Relaxed structures: FeSi

Films of FeSi with (10-10) faces were cut to different thicknesses. Each has the bulk's composition, and bare surfaces. The in-plane lattice was held at the bulk's, and all atoms relaxed.

The (10-10) surface of FeSi (P63/mmc), 4.8 Å film, spin-polarized, relaxed in PBE (GPAW):
8
Lattice="2.753 0 0 0 7.0353 0 0 0 16.9759" pbc="T T F"
Si 0 1.759 6.632
Fe 1.377 0.099 7.431
Fe 1.377 3.418 7.431
Si 0 5.276 7.78
Si 1.377 1.759 9.196
Fe 0 3.617 9.545
Fe 0 6.936 9.545
Si 1.377 5.276 10.344

The (10-10) surface of FeSi (P63/mmc), 7.2 Å film, spin-polarized, relaxed in PBE (GPAW):
12
Lattice="2.753 0 0 0 7.0353 0 0 0 19.3614" pbc="T T F"
Si 0 1.759 6.548
Fe 1.377 0.066 7.377
Fe 1.377 3.451 7.377
Si 0 5.276 7.897
Si 1.377 1.759 8.975
Fe 0 0 9.681
Fe 0 3.518 9.681
Si 1.377 5.276 10.386
Si 0 1.759 11.464
Fe 1.377 3.584 11.984
Fe 1.377 6.969 11.984
Si 0 5.276 12.813
